Relaxed structures from a DFT study of Sn on S's site in CdS (F-43m)

They can include metastable forms and reference structures, such as a clean host or a free molecule. Learned potentials proposed many of the starting structures, and made any amorphous part.

A periodic cell (Cd27S26Sn, charge -2), relaxed in r2SCAN:
54
Lattice="-8.8163 0 8.8163 0 8.8163 8.8163 -8.8163 8.8163 0" pbc="T T T"
Cd -5.878 2.95 2.936
Cd -11.741 8.814 2.948
Cd -5.899 8.767 2.908
Cd -0.066 2.977 3.005
Cd -8.834 5.885 2.959
S -4.411 4.417 4.404
S -7.367 7.294 4.452
S -10.36 10.261 4.486
Cd -8.808 2.932 5.932
Cd -2.934 2.986 5.873
Cd -11.75 5.87 5.88
Cd -5.865 5.911 5.868
Cd -14.686 8.815 5.892
Cd -8.821 8.812 5.862
S -7.325 4.467 7.281
S -4.396 7.368 7.335
S -13.138 10.262 7.264
S -7.349 10.285 7.345
S -10.268 7.321 7.359
S -10.277 13.235 7.35
Cd -5.792 2.982 8.748
Cd -11.703 2.934 8.82
Cd -8.802 5.828 8.825
Cd -14.674 5.889 8.795
Cd -2.929 5.914 8.794
Cd -11.766 8.812 8.806
Cd -5.875 8.823 8.812
Cd -8.815 11.765 8.816
Cd -8.802 17.581 8.838
S -10.352 4.471 10.3
S -13.172 7.289 10.26
S -7.344 7.344 10.286
S -10.286 10.283 10.281
S -4.405 10.281 10.291
Sn -16.165 10.365 10.274
S -7.345 13.229 10.284
S -13.146 13.295 10.277
S -10.334 16.105 10.314
Cd -14.7 14.653 11.747
Cd -11.76 5.91 11.769
Cd -8.819 8.823 11.755
Cd -11.801 11.754 11.754
S -10.293 7.365 13.234
S -13.211 10.264 13.232
S -7.34 10.282 13.225
S -10.284 13.182 13.235
S -13.23 16.141 13.219
S -16.172 13.287 13.292
Cd -14.693 11.752 14.643
Cd -8.828 5.91 14.698
Cd -11.755 8.878 14.688
S -10.3 10.26 16.149
S -16.139 16.108 16.115
S -13.215 13.184 16.161

A periodic cell (Cd27S26Sn, atomic moments summing to 1.2 μB), relaxed in r2SCAN:
54
Lattice="-8.8163 0 8.8163 0 8.8163 8.8163 -8.8163 8.8163 0" pbc="T T T"
Cd -8.795 5.912 2.921
Cd -2.948 5.869 2.937
Cd -0.158 3.076 3.095
Cd -5.744 8.839 3.103
S -4.398 4.374 4.409
S -7.327 7.321 4.437
S -10.31 10.231 4.443
Cd -11.753 5.903 5.875
Cd -5.868 5.862 5.861
Cd -2.934 8.721 5.878
Cd -8.781 8.795 5.895
Cd -11.748 11.748 5.882
Cd -8.799 14.675 5.898
S -7.381 4.431 7.305
S -13.193 10.233 7.316
S -10.283 7.348 7.355
S -4.408 7.294 7.363
S -7.332 10.278 7.351
S -10.277 13.193 7.352
Cd -5.746 3.075 8.639
Cd -14.703 5.913 8.84
Cd -8.809 5.901 8.822
Cd -5.859 8.815 8.803
Cd -8.804 11.74 8.827
Cd -11.73 14.676 8.83
Cd -11.747 8.797 8.852
S -10.311 4.424 10.26
S -13.208 7.335 10.317
S -7.345 7.357 10.283
Sn -16.155 10.269 10.293
S -10.283 10.28 10.295
S -4.402 10.283 10.276
S -13.204 13.228 10.3
S -7.343 13.219 10.286
S -10.287 16.156 10.26
Cd -5.888 5.891 11.739
Cd -2.945 8.798 11.722
Cd -5.883 11.746 11.744
Cd -8.831 8.814 11.764
Cd -11.74 11.759 11.771
S -10.264 7.295 13.221
S -7.355 10.282 13.219
S -10.282 13.267 13.201
S -13.228 16.158 13.208
S -13.116 10.317 13.333
S -16.13 13.232 13.255
Cd -5.902 8.799 14.67
Cd -14.664 11.761 14.722
Cd -8.843 11.772 14.653
S -10.388 10.33 16.051
S -16.172 16.149 16.146
S -13.233 13.269 16.175
Cd -8.953 8.852 17.465
Cd -11.778 11.77 17.606

A periodic cell (Cd27S26Sn, charge +2), relaxed in r2SCAN:
54
Lattice="-8.8163 0 8.8163 0 8.8163 8.8163 -8.8163 8.8163 0" pbc="T T T"
Cd -5.917 5.891 0.056
Cd -8.739 5.905 3.018
Cd -11.711 8.86 3.039
Cd -3.47 6.333 3.162
Cd -8.238 11.273 3.259
S -4.422 4.397 4.409
S -7.316 7.408 4.452
S -10.181 10.218 4.515
Cd -0.095 5.754 5.785
Cd -3.115 8.765 5.788
Cd -11.639 11.792 5.803
Cd -5.877 5.924 5.863
Cd -11.726 5.879 5.986
Cd -8.804 8.726 6.055
Cd -5.8 11.773 6.053
S -13.11 10.223 7.253
S -7.288 4.28 7.413
S -4.419 7.299 7.412
S -7.333 10.274 7.434
S -10.324 13.239 7.411
S -10.271 7.258 7.537
Cd -0.365 8.309 8.338
Cd -14.038 12.062 8.553
Cd -8.826 11.762 8.847
Cd -8.761 5.841 8.948
Cd -11.75 8.813 8.904
Cd -5.88 8.808 8.886
Cd -2.958 11.68 8.872
Cd -11.721 14.752 8.919
Sn -8.166 2.217 9.117
S -9.768 3.817 10.225
S -13.539 7.631 10.295
S -10.3 10.3 10.33
S -7.368 13.231 10.316
S -7.316 7.309 10.37
S -4.377 10.238 10.356
S -13.135 13.283 10.441
S -10.22 16.208 10.361
Cd -15.117 9.288 11.644
Cd -8.848 8.804 11.744
Cd -5.885 11.758 11.718
Cd -11.713 11.719 11.887
Cd -14.687 14.731 11.888
S -10.347 7.308 13.189
S -7.324 10.246 13.188
S -13.318 10.306 13.233
S -16.066 13.198 13.342
S -10.268 13.274 13.274
S -13.138 16.148 13.293
Cd -5.872 8.807 14.647
Cd -8.805 11.723 14.557
S -10.382 10.24 16.017
S -16.137 16.036 16.019
S -13.158 13.251 16.326

A periodic cell (Cd27S26Sn, charge +4), relaxed in r2SCAN:
54
Lattice="-8.8163 0 8.8163 0 8.8163 8.8163 -8.8163 8.8163 0" pbc="T T T"
Cd -5.872 2.933 2.949
Cd -8.763 5.822 2.943
Cd -2.964 5.911 3.056
Cd -5.522 8.478 3.299
Cd -0.329 3.275 3.491
S -10.291 10.185 4.444
S -4.358 4.331 4.455
S -7.348 7.286 4.47
Cd -5.76 5.908 5.849
Cd -2.942 8.701 5.867
Cd -8.77 8.816 5.946
Cd -11.709 11.675 5.946
Cd -5.871 11.697 5.96
Cd -8.729 14.63 5.96
S -10.331 7.367 7.314
S -7.454 4.304 7.449
S -4.351 7.287 7.424
S -13.212 10.187 7.357
S -7.33 10.254 7.389
S -10.268 13.189 7.378
Cd -5.354 3.266 8.518
Cd -0.335 8.295 8.499
Cd -8.828 6.134 8.81
Cd -5.872 8.801 8.826
Cd -8.797 11.728 8.848
Cd -3.199 11.774 8.825
Cd -11.699 8.821 8.869
Cd -11.694 14.632 8.904
Cd -5.881 14.632 8.879
Sn -8.473 2.605 9.16
S -10.177 4.291 10.185
S -13.167 7.282 10.291
S -7.318 7.35 10.321
S -4.432 10.249 10.314
S -10.259 10.258 10.312
S -7.333 13.183 10.312
S -13.193 13.222 10.405
S -10.291 16.134 10.396
Cd -5.869 5.94 11.779
Cd -8.813 8.805 11.761
Cd -2.999 8.819 11.77
Cd -11.686 11.705 11.769
S -7.328 10.252 13.206
S -10.328 13.269 13.206
S -13.224 16.165 13.24
S -10.203 7.279 13.285
S -13.148 10.283 13.308
S -16.054 13.216 13.27
Cd -8.816 11.78 14.434
Cd -5.88 8.818 14.641
Cd -11.777 14.718 14.684
S -13.249 13.264 16.133
S -16.063 16.138 16.179
S -10.172 10.413 16.281

A periodic cell (Cd27S26Sn, charge -1, atomic moments summing to 0.6 μB), relaxed in r2SCAN:
54
Lattice="-8.8163 0 8.8163 0 8.8163 8.8163 -8.8163 8.8163 0" pbc="T T T"
Cd -2.942 5.87 2.944
Cd -11.706 8.841 2.92
Cd -5.854 8.709 3.002
S -4.393 4.373 4.41
S -10.248 10.33 4.378
S -7.374 7.268 4.47
Cd -8.811 8.836 5.846
Cd -11.752 5.884 5.88
Cd -5.849 5.863 5.865
Cd -0.031 5.862 5.879
Cd -14.697 8.84 5.909
Cd -2.941 8.814 5.873
Cd -11.755 11.7 5.874
S -7.404 4.481 7.281
S -4.405 7.325 7.344
S -10.312 7.402 7.332
S -7.34 10.277 7.346
S -10.292 13.183 7.339
S -13.256 10.333 7.379
Cd -8.84 17.517 8.747
Cd -5.889 3.177 8.814
Cd -14.675 5.874 8.803
Cd -8.847 5.93 8.787
Cd -2.932 5.862 8.793
Cd -11.798 8.842 8.831
Cd -5.873 8.809 8.81
Cd -8.807 11.75 8.822
S -10.33 4.466 10.238
S -13.182 7.286 10.275
S -7.342 7.342 10.287
Sn -16.165 10.238 10.281
S -10.285 10.279 10.292
S -4.402 10.279 10.278
S -7.347 13.221 10.284
S -13.164 13.287 10.342
S -10.33 16.094 10.291
Cd -5.883 11.754 11.744
Cd -8.788 3.174 11.77
Cd -8.817 8.81 11.756
Cd -11.773 11.727 11.783
Cd -8.835 14.691 11.765
Cd -14.653 14.751 11.787
S -10.287 7.328 13.222
S -7.349 10.28 13.224
S -10.298 13.205 13.236
S -13.187 16.221 13.246
S -13.2 10.249 13.252
S -16.09 13.3 13.297
Cd -14.659 11.729 14.684
Cd -8.843 11.73 14.709
S -10.308 10.245 16.132
S -16.134 16.078 16.094
S -13.203 13.205 16.158
Cd -11.725 11.729 17.607

A periodic cell (Cd27S26Sn, charge +1, atomic moments summing to 0.6 μB), relaxed in r2SCAN:
54
Lattice="-8.8163 0 8.8163 0 8.8163 8.8163 -8.8163 8.8163 0" pbc="T T T"
Cd -2.775 2.82 0.077
Cd -5.91 5.927 0.058
Cd -8.819 5.893 2.963
Cd -11.728 8.784 2.987
Cd -6.346 9.325 3
Cd -3.44 6.366 3.105
Cd -8.41 11.394 3.605
S -4.391 4.415 4.312
S -7.41 7.432 4.399
S -10.298 10.126 4.609
Cd -5.867 5.972 5.732
Cd -3.055 8.783 5.736
Cd -2.911 2.993 5.822
Cd -0.073 5.842 5.822
Cd -11.716 5.854 5.991
Cd -8.844 8.658 6.123
Cd -5.712 11.789 6.138
S -7.319 4.481 7.141
S -4.416 7.326 7.313
S -13.159 10.261 7.265
S -10.303 13.223 7.349
S -7.327 10.26 7.414
S -10.298 7.21 7.615
Cd -5.611 3.203 8.5
Cd -0.271 8.556 8.458
Cd -2.957 5.893 8.802
Cd -8.826 11.762 8.82
Cd -8.691 5.717 8.908
Cd -11.794 8.847 8.884
Cd -5.844 8.788 8.855
Sn -7.829 1.895 9.72
S -9.593 3.709 10.276
S -7.304 7.287 10.327
S -13.577 7.694 10.32
S -4.346 10.24 10.319
S -10.3 10.304 10.307
S -13.2 13.235 10.298
S -7.371 13.235 10.293
S -10.3 16.136 10.277
Cd -8.804 8.821 11.696
Cd -5.883 11.742 11.679
Cd -11.757 11.765 11.798
Cd -14.644 14.692 11.815
S -10.31 7.312 13.128
S -7.311 10.251 13.169
S -13.306 10.353 13.234
S -10.298 13.249 13.241
S -13.154 16.113 13.295
S -15.981 13.26 13.449
Cd -8.797 11.728 14.597
Cd -5.869 8.806 14.655
S -10.396 10.251 15.927
S -16.151 16.081 16.061
S -13.084 13.248 16.431

A periodic cell (Cd27S26Sn, charge +3, atomic moments summing to 0.5 μB), relaxed in r2SCAN:
54
Lattice="-8.8163 0 8.8163 0 8.8163 8.8163 -8.8163 8.8163 0" pbc="T T T"
Cd -5.882 5.827 0.053
Cd -2.981 0.015 2.965
Cd -5.877 2.932 2.955
Cd -2.943 5.878 3.036
Cd -5.633 8.57 3.186
Cd -8.835 11.824 3.304
S -4.381 4.354 4.441
S -7.357 7.302 4.443
S -10.287 10.217 4.449
Cd -11.765 5.892 5.877
Cd -5.797 5.903 5.86
Cd -8.783 8.811 5.928
Cd -2.982 8.75 5.858
Cd -11.705 11.728 5.909
Cd -5.867 11.724 5.943
Cd -8.794 14.653 5.915
S -10.317 7.361 7.328
S -13.192 10.218 7.349
S -7.368 4.373 7.415
S -4.379 7.302 7.401
S -7.332 10.262 7.37
S -10.277 13.21 7.383
Cd -0.344 8.318 8.494
Cd -5.388 3.24 8.576
Cd -8.831 6.087 8.826
Cd -5.877 8.805 8.818
Cd -8.8 11.734 8.826
Cd -3.146 11.756 8.825
Cd -11.709 8.819 8.867
Cd -11.722 14.672 8.878
Sn -8.494 2.641 9.188
S -10.213 4.319 10.23
S -13.178 7.289 10.289
S -7.322 7.353 10.322
S -4.431 10.249 10.316
S -10.254 10.263 10.305
S -7.337 13.182 10.303
S -13.169 13.249 10.412
S -10.292 16.129 10.393
Cd -5.866 5.945 11.792
Cd -8.814 8.809 11.775
Cd -11.678 11.713 11.779
Cd -8.773 14.627 11.768
S -7.335 10.262 13.229
S -10.298 13.239 13.246
S -10.248 7.31 13.262
S -13.204 10.299 13.25
S -16.066 13.257 13.296
S -13.211 16.173 13.254
Cd -8.818 11.75 14.555
Cd -5.876 8.827 14.665
S -10.296 10.294 16.196
S -13.235 13.253 16.15
S -16.087 16.128 16.163

A periodic cell (Cd27S26Sn, charge +3, atomic moments summing to 0.5 μB), relaxed in r2SCAN:
54
Lattice="-8.8163 0 8.8163 0 8.8163 8.8163 -8.8163 8.8163 0" pbc="T T T"
Cd -5.891 5.888 0.035
Sn -8.505 9.599 2.237
Cd -5.831 2.975 2.982
Cd -8.708 5.763 3.057
Cd -5.836 8.678 3.147
S -10.059 10.233 4.305
S -4.314 4.41 4.437
S -7.324 7.227 4.598
Cd -5.853 0.07 5.837
Cd -8.765 2.985 5.839
Cd -11.74 5.896 5.911
Cd -11.65 11.821 5.902
Cd -5.87 11.775 5.921
Cd -5.766 5.818 6
Cd -8.729 8.777 6.055
S -13.107 10.282 7.299
S -7.338 4.37 7.425
S -10.309 7.367 7.373
S -4.304 7.39 7.388
S -7.29 10.31 7.393
S -10.151 13.254 7.355
Cd -0.414 8.572 8.182
Cd -5.463 3.249 8.549
Cd -11.685 14.683 8.748
Cd -8.769 5.974 8.802
Cd -5.835 8.836 8.842
Cd -3.044 11.805 8.796
Cd -11.701 8.849 8.875
Cd -8.753 11.75 8.878
S -10.459 4.608 10.155
S -7.322 7.383 10.29
S -13.315 7.458 10.262
S -10.248 10.302 10.307
S -4.391 10.316 10.305
S -7.298 13.227 10.321
S -13.094 13.314 10.331
S -10.013 16.373 10.438
Cd -5.84 5.977 11.726
Cd -11.861 6.042 11.754
Cd -8.787 8.849 11.769
Cd -3.066 8.86 11.802
Cd -11.678 11.755 11.774
Cd -9.173 3.615 11.931
S -10.275 7.368 13.224
S -7.321 10.317 13.226
S -13.286 10.363 13.163
S -16.084 13.258 13.198
S -10.294 13.245 13.261
S -13.201 16.169 13.262
Cd -8.74 5.937 14.64
Cd -11.827 8.867 14.561
S -10.427 10.426 16.029
S -16.101 16.196 16.144
S -13.27 13.29 16.151

A periodic cell (Cd27S26Sn, charge +3, atomic moments summing to 0.5 μB), relaxed in r2SCAN:
54
Lattice="-8.8163 0 8.8163 0 8.8163 8.8163 -8.8163 8.8163 0" pbc="T T T"
Cd -3.05 5.879 2.946
Cd -6.019 8.363 3.119
Cd -0.707 3.24 3.334
S -4.405 4.34 4.449
S -10.391 10.148 4.544
S -7.493 7.162 4.62
Cd -8.787 2.931 5.861
Cd -5.851 5.787 5.947
Cd -11.749 5.898 5.921
Cd -0.058 5.895 5.87
Cd -8.839 8.794 6.027
Cd -11.844 11.684 5.983
Cd -5.868 11.758 6.091
S -4.415 7.367 7.311
S -10.267 13.187 7.312
S -7.397 4.375 7.414
S -10.344 7.338 7.444
S -7.342 10.253 7.406
S -13.304 10.233 7.458
Cd -0.302 8.578 8.408
Cd -5.571 3.303 8.644
Cd -2.787 6.032 8.733
Cd -8.814 5.922 8.844
Cd -3.017 11.704 8.833
Cd -8.827 11.752 8.829
Cd -11.765 8.831 8.897
Cd -5.88 8.783 8.854
Cd -5.925 14.652 8.861
S -10.378 4.436 10.234
S -13.304 7.348 10.305
S -7.346 7.316 10.318
S -10.26 10.259 10.304
S -4.446 10.26 10.313
S -7.374 13.193 10.309
S -13.007 13.402 10.298
S -10.193 16.253 10.325
Sn -15.288 11.157 11.403
Cd -5.806 5.974 11.727
Cd -11.558 11.842 11.72
Cd -8.797 8.811 11.76
Cd -3.022 8.79 11.75
Cd -5.904 11.752 11.774
Cd -8.85 14.635 11.755
S -13.369 10.448 13.027
S -16.124 13.022 13.074
S -10.31 7.314 13.172
S -7.363 10.268 13.23
S -10.279 13.241 13.304
S -13.229 16.145 13.285
Cd -11.829 8.785 14.58
Cd -5.891 8.852 14.665
S -10.408 10.318 16.043
S -16.138 16.101 16.11
S -13.221 13.25 16.209

A periodic cell (Cd27S26Sn, charge +2), relaxed in r2SCAN:
54
Lattice="-8.8163 0 8.8163 0 8.8163 8.8163 -8.8163 8.8163 0" pbc="T T T"
Cd -5.739 5.734 0.109
Cd -8.778 5.935 2.857
Cd -2.769 5.649 3.053
Cd -0.236 3.192 3.394
S -7.324 7.439 4.275
S -4.396 4.298 4.503
S -10.34 10.222 4.542
Cd -5.906 5.967 5.716
Cd -3.126 8.68 5.7
Cd -8.734 8.763 5.912
Cd -5.831 11.672 5.91
Cd -11.754 11.741 6.013
Cd -8.783 14.718 6.093
S -7.491 4.551 7.161
S -10.29 7.342 7.324
S -4.44 7.264 7.34
S -7.326 10.254 7.371
S -10.284 13.183 7.474
S -13.437 10.184 7.621
Cd -5.67 3.603 8.439
Cd -8.86 5.921 8.844
Cd -5.865 8.78 8.815
Cd -3.011 11.771 8.819
Cd -11.686 8.706 8.926
Cd -8.764 11.693 8.886
Cd -11.728 14.763 8.878
Sn -15.592 9.602 9.188
S -10.238 16.295 10.235
S -10.156 4.228 10.264
S -7.358 7.328 10.294
S -10.27 10.24 10.324
S -4.418 10.267 10.284
S -7.319 13.177 10.332
S -13.213 13.261 10.34
S -12.965 7.063 10.364
Cd -14.533 8.719 11.571
Cd -5.904 5.928 11.784
Cd -8.834 8.76 11.794
Cd -2.964 8.842 11.751
Cd -11.732 11.717 11.762
Cd -5.877 11.702 11.794
S -13.299 10.263 13.109
S -10.29 13.297 13.101
S -13.198 16.161 13.23
S -10.218 7.24 13.317
S -7.362 10.235 13.252
S -16.109 13.284 13.375
Cd -5.902 8.754 14.632
Cd -8.877 11.777 14.56
Cd -11.722 14.68 14.671
S -10.643 10.444 15.802
S -13.207 13.215 16.109
S -16.021 16.218 16.429
Cd -9.369 9.05 17.305

A periodic cell (Cd27S26Sn, charge +2), relaxed in r2SCAN:
54
Lattice="-8.8163 0 8.8163 0 8.8163 8.8163 -8.8163 8.8163 0" pbc="T T T"
Cd -5.709 5.72 0.099
Cd -8.768 5.977 2.841
Cd -2.944 0.035 2.934
Cd -5.881 2.906 2.987
Cd -2.756 5.65 3.066
Cd -0.243 3.207 3.415
S -7.315 7.442 4.303
S -4.397 4.314 4.515
S -10.342 10.236 4.562
Cd -3.129 8.688 5.686
Cd -11.693 5.872 5.85
Cd -5.913 5.96 5.76
Cd -8.727 8.783 5.929
Cd -5.83 11.685 5.881
Cd -11.762 11.753 6.028
Cd -8.782 14.759 6.121
S -7.47 4.519 7.214
S -4.441 7.299 7.345
S -10.278 7.351 7.334
S -7.315 10.284 7.371
S -10.288 13.205 7.478
S -13.454 10.18 7.632
Cd -5.63 3.578 8.485
Cd -5.862 8.815 8.828
Cd -3.034 11.808 8.82
Cd -8.849 5.928 8.855
Cd -2.891 6.001 8.876
Cd -11.683 8.717 8.931
Cd -8.76 11.72 8.884
Sn -15.607 9.46 9.182
S -10.206 16.356 10.209
S -10.149 4.227 10.268
S -7.353 7.349 10.297
S -10.262 10.257 10.32
S -4.408 10.292 10.299
S -7.31 13.2 10.332
S -12.943 7.055 10.362
S -13.184 13.312 10.354
Cd -14.508 8.684 11.596
Cd -5.909 5.948 11.795
Cd -8.831 8.78 11.797
Cd -11.712 11.749 11.758
S -13.294 10.28 13.082
S -10.256 13.322 13.091
S -13.169 16.165 13.22
S -10.212 7.254 13.319
S -7.353 10.243 13.26
S -16.12 13.31 13.382
Cd -5.876 8.751 14.612
Cd -8.862 11.795 14.56
S -10.697 10.506 15.754
S -13.2 13.225 16.077
S -15.951 16.196 16.407
Cd -9.416 9.304 17.397

A periodic cell (Cd27S26Sn, charge +2), relaxed in r2SCAN:
54
Lattice="-8.8163 0 8.8163 0 8.8163 8.8163 -8.8163 8.8163 0" pbc="T T T"
Sn -8.409 9.545 2.074
Cd -5.819 2.941 2.932
Cd -8.705 5.753 3.097
Cd -6.004 8.716 3.163
S -9.993 10.217 4.188
S -4.291 4.344 4.417
S -7.264 7.078 4.697
Cd -3.092 8.706 5.714
Cd -8.793 3.006 5.797
Cd -5.871 0.071 5.87
Cd -11.774 5.903 5.923
Cd -11.59 11.787 5.866
Cd -5.87 11.774 5.918
Cd -8.7 8.738 5.959
Cd -5.739 5.672 6.066
S -13.058 10.27 7.285
S -10.141 13.231 7.349
S -4.298 7.271 7.431
S -10.298 7.374 7.359
S -7.3 10.277 7.37
S -7.349 4.25 7.492
Cd -5.387 3.231 8.583
Cd -8.771 5.952 8.78
Cd -5.821 8.802 8.802
Cd -3.079 11.829 8.75
Cd -14.79 6.017 8.855
Cd -11.698 8.819 8.903
Cd -8.734 11.742 8.872
Cd -11.5 14.771 8.867
S -10.438 4.564 10.15
S -7.322 7.366 10.277
S -13.333 7.486 10.312
S -10.244 10.304 10.317
S -4.365 10.277 10.274
S -7.289 13.23 10.314
S -13.051 13.324 10.346
S -10.016 16.245 10.48
Cd -11.883 6.001 11.715
Cd -5.827 5.968 11.727
Cd -3.004 8.786 11.744
Cd -8.786 8.833 11.77
Cd -11.717 11.705 11.815
Cd -9.157 3.633 11.981
S -10.277 7.318 13.184
S -13.325 10.306 13.183
S -7.321 10.322 13.216
S -16.094 13.33 13.259
S -10.343 13.251 13.257
S -13.218 16.2 13.268
Cd -8.749 6.027 14.743
S -10.655 10.517 15.783
S -13.357 13.362 16.179
S -16.23 16.389 16.233
Cd -9.054 9.293 17.101

A periodic cell (Cd64S63Sn, atomic moments summing to 1.1 μB), relaxed in r2SCAN:
128
Lattice="-11.755 0 11.755 0 11.755 11.755 -11.755 11.755 0" pbc="T T T"
Cd -8.82 5.884 2.935
Cd -2.97 5.9 2.942
Cd -11.737 8.859 2.917
Cd -5.862 8.793 2.952
Cd -0.165 3.085 3.104
Cd -8.67 11.776 3.123
S -4.406 4.396 4.407
S -7.338 7.325 4.416
S -13.264 13.184 4.448
S -10.257 10.245 4.452
Cd -5.874 5.862 5.879
Cd -14.69 8.823 5.869
Cd -8.799 8.785 5.901
Cd -2.933 8.79 5.873
Cd -11.726 11.733 5.883
Cd -5.813 11.708 5.942
Cd -14.717 14.689 5.9
Cd -8.799 14.695 5.903
Cd -11.759 17.653 5.907
S -7.347 4.396 7.347
S -10.303 7.347 7.346
S -4.407 7.33 7.347
S -13.226 10.285 7.349
S -16.166 13.198 7.345
S -10.283 13.223 7.35
S -13.226 16.152 7.346
S -7.34 10.264 7.367
Cd -3.005 11.71 8.749
Cd -8.811 5.904 8.779
Cd -17.641 8.823 8.82
Cd -11.762 8.821 8.819
Cd -5.88 8.791 8.824
Cd -0.013 8.79 8.797
Cd -14.691 11.747 8.825
Cd -8.811 11.756 8.816
Cd -17.612 14.689 8.794
Cd -11.752 14.692 8.82
Cd -14.696 17.619 8.816
Cd -8.815 17.651 8.837
S -10.318 4.452 10.223
S -19.067 13.186 10.244
S -13.229 7.349 10.286
S -7.354 7.331 10.292
S -16.17 10.288 10.291
S -10.285 10.286 10.284
S -4.422 10.266 10.283
S -13.224 13.222 10.287
S -7.346 13.228 10.283
S -16.166 16.152 10.285
S -10.287 16.163 10.287
S -13.232 19.084 10.279
Cd -8.685 3.084 11.565
Cd -2.951 8.796 11.745
Cd -5.878 11.758 11.747
Cd -2.967 14.702 11.736
Cd -11.759 5.889 11.755
Cd -14.695 8.823 11.751
Cd -8.817 8.821 11.751
Cd -20.589 8.86 11.779
Cd -17.639 11.735 11.789
Cd -11.755 11.755 11.756
Cd -14.693 14.691 11.759
Cd -8.817 14.696 11.754
Cd -17.609 17.648 11.752
Cd -11.753 17.637 11.757
Cd -5.9 17.652 11.752
S -13.269 4.438 13.208
S -16.165 7.348 13.212
S -10.288 7.345 13.222
S -13.227 10.286 13.226
S -7.348 10.286 13.219
Sn -22.036 13.181 13.231
S -16.165 13.224 13.226
S -10.287 13.224 13.223
S -4.41 13.225 13.219
S -19.077 16.18 13.226
S -13.225 16.163 13.222
S -7.35 16.164 13.224
S -16.165 19.103 13.231
S -10.287 19.105 13.224
S -13.24 22.029 13.182
S -19.079 10.263 13.267
Cd -8.822 5.881 14.684
Cd -11.759 8.821 14.693
Cd -5.884 8.819 14.693
Cd -2.94 11.735 14.658
Cd -14.698 11.758 14.698
Cd -8.819 11.756 14.689
Cd -17.62 14.696 14.703
Cd -11.757 14.696 14.691
Cd -5.882 14.693 14.687
Cd -14.678 17.649 14.693
S -13.213 19.133 16.14
S -13.217 7.331 16.156
S -16.145 10.264 16.168
S -10.29 10.286 16.16
S -13.229 13.228 16.162
S -7.35 13.223 16.158
S -22.023 16.192 16.208
S -16.156 16.189 16.155
S -10.287 16.164 16.159
S -19.106 19.098 16.155
S -16.164 22.04 16.153
S -18.966 13.262 16.302
Cd -8.815 8.818 17.623
Cd -5.885 11.746 17.62
Cd -11.763 11.757 17.628
Cd -14.697 14.712 17.621
Cd -8.822 14.693 17.625
Cd -17.631 17.642 17.633
Cd -11.76 17.654 17.605
S -13.228 10.266 19.085
S -10.291 13.224 19.096
S -16.164 13.259 19.101
S -19.104 16.192 19.118
S -13.234 16.196 19.074
S -22.028 19.103 19.1
S -16.167 19.118 19.098
S -19.107 22.039 19.095
Cd -11.78 14.703 20.529
Cd -8.846 11.735 20.561
Cd -17.638 14.713 20.574
Cd -14.702 17.646 20.564
S -13.365 13.274 21.897
S -16.182 16.194 22.039
S -22.07 22.013 22.007
S -19.12 19.134 22.057
Cd -11.913 11.791 23.318
